Relaxed structures: Si7Ge3Sn4

Hydrostatic pressure was applied to Si7Ge3Sn4. The atoms and the lattice relaxed at each pressure.

Si7Ge3Sn4 (R3m), unstable to distortion according to a learned potential, relaxed in r2SCAN:
{"group": "R3m", "cell": {"a": 4.088, "c": 71.101}, "sites": [["Ge", "3a", 0, 0, 0.5031], ["Ge", "3a", 0, 0, 0.7922], ["Ge", "3a", 0, 0, 0.9566], ["Si", "3a", 0, 0, 0.1152], ["Si", "3a", 0, 0, 0.2133], ["Si", "3a", 0, 0, 0.2465], ["Si", "3a", 0, 0, 0.5371], ["Si", "3a", 0, 0, 0.6738], ["Si", "3a", 0, 0, 0.8261], ["Si", "3a", 0, 0, 0.9229], ["Sn", "3a", 0, 0, 0.0788], ["Sn", "3a", 0, 0, 0.3537], ["Sn", "3a", 0, 0, 0.3933], ["Sn", "3a", 0, 0, 0.6373]]}

Si7Ge3Sn4 (R3m), at 1.5 GPa, relaxed in r2SCAN:
{"group": "R3m", "cell": {"a": 4.058, "c": 70.664}, "sites": [["Ge", "3a", 0, 0, 0.5031], ["Ge", "3a", 0, 0, 0.7923], ["Ge", "3a", 0, 0, 0.9565], ["Si", "3a", 0, 0, 0.1153], ["Si", "3a", 0, 0, 0.2132], ["Si", "3a", 0, 0, 0.2465], ["Si", "3a", 0, 0, 0.5371], ["Si", "3a", 0, 0, 0.6737], ["Si", "3a", 0, 0, 0.8262], ["Si", "3a", 0, 0, 0.9228], ["Sn", "3a", 0, 0, 0.079], ["Sn", "3a", 0, 0, 0.3538], ["Sn", "3a", 0, 0, 0.3932], ["Sn", "3a", 0, 0, 0.6373]]}

Si7Ge3Sn4 (R3m), at 1.5 GPa, relaxed in PBEsol:
{"group": "R3m", "cell": {"a": 4.044, "c": 70.474}, "sites": [["Ge", "3a", 0, 0, 0.5032], ["Ge", "3a", 0, 0, 0.7924], ["Ge", "3a", 0, 0, 0.9563], ["Si", "3a", 0, 0, 0.1155], ["Si", "3a", 0, 0, 0.2132], ["Si", "3a", 0, 0, 0.2464], ["Si", "3a", 0, 0, 0.5372], ["Si", "3a", 0, 0, 0.6737], ["Si", "3a", 0, 0, 0.8264], ["Si", "3a", 0, 0, 0.9225], ["Sn", "3a", 0, 0, 0.0791], ["Sn", "3a", 0, 0, 0.3538], ["Sn", "3a", 0, 0, 0.3932], ["Sn", "3a", 0, 0, 0.6373]]}

Si7Ge3Sn4 (R3m), at 3 GPa, relaxed in r2SCAN:
{"group": "R3m", "cell": {"a": 4.03, "c": 70.279}, "sites": [["Ge", "3a", 0, 0, 0.5031], ["Ge", "3a", 0, 0, 0.7924], ["Ge", "3a", 0, 0, 0.9564], ["Si", "3a", 0, 0, 0.1154], ["Si", "3a", 0, 0, 0.2132], ["Si", "3a", 0, 0, 0.2465], ["Si", "3a", 0, 0, 0.5371], ["Si", "3a", 0, 0, 0.6737], ["Si", "3a", 0, 0, 0.8263], ["Si", "3a", 0, 0, 0.9227], ["Sn", "3a", 0, 0, 0.0791], ["Sn", "3a", 0, 0, 0.3538], ["Sn", "3a", 0, 0, 0.3932], ["Sn", "3a", 0, 0, 0.6373]]}

Si7Ge3Sn4 (R3m), at 3 GPa, relaxed in PBEsol:
{"group": "R3m", "cell": {"a": 4.015, "c": 70.08}, "sites": [["Ge", "3a", 0, 0, 0.5032], ["Ge", "3a", 0, 0, 0.7925], ["Ge", "3a", 0, 0, 0.9562], ["Si", "3a", 0, 0, 0.1155], ["Si", "3a", 0, 0, 0.2131], ["Si", "3a", 0, 0, 0.2464], ["Si", "3a", 0, 0, 0.5372], ["Si", "3a", 0, 0, 0.6736], ["Si", "3a", 0, 0, 0.8264], ["Si", "3a", 0, 0, 0.9224], ["Sn", "3a", 0, 0, 0.0792], ["Sn", "3a", 0, 0, 0.3539], ["Sn", "3a", 0, 0, 0.3931], ["Sn", "3a", 0, 0, 0.6373]]}

Si7Ge3Sn4 (R3m), at 4.5 GPa, relaxed in r2SCAN:
{"group": "R3m", "cell": {"a": 4.004, "c": 69.914}, "sites": [["Ge", "3a", 0, 0, 0.5031], ["Ge", "3a", 0, 0, 0.7924], ["Ge", "3a", 0, 0, 0.9563], ["Si", "3a", 0, 0, 0.1154], ["Si", "3a", 0, 0, 0.2132], ["Si", "3a", 0, 0, 0.2464], ["Si", "3a", 0, 0, 0.5371], ["Si", "3a", 0, 0, 0.6737], ["Si", "3a", 0, 0, 0.8263], ["Si", "3a", 0, 0, 0.9226], ["Sn", "3a", 0, 0, 0.0792], ["Sn", "3a", 0, 0, 0.3538], ["Sn", "3a", 0, 0, 0.3931], ["Sn", "3a", 0, 0, 0.6373]]}

Si7Ge3Sn4 (R3m), at 4.5 GPa, relaxed in PBEsol:
{"group": "R3m", "cell": {"a": 3.989, "c": 69.732}, "sites": [["Ge", "3a", 0, 0, 0.5032], ["Ge", "3a", 0, 0, 0.7925], ["Ge", "3a", 0, 0, 0.956], ["Si", "3a", 0, 0, 0.1156], ["Si", "3a", 0, 0, 0.213], ["Si", "3a", 0, 0, 0.2463], ["Si", "3a", 0, 0, 0.5372], ["Si", "3a", 0, 0, 0.6736], ["Si", "3a", 0, 0, 0.8265], ["Si", "3a", 0, 0, 0.9223], ["Sn", "3a", 0, 0, 0.0794], ["Sn", "3a", 0, 0, 0.3539], ["Sn", "3a", 0, 0, 0.3931], ["Sn", "3a", 0, 0, 0.6373]]}
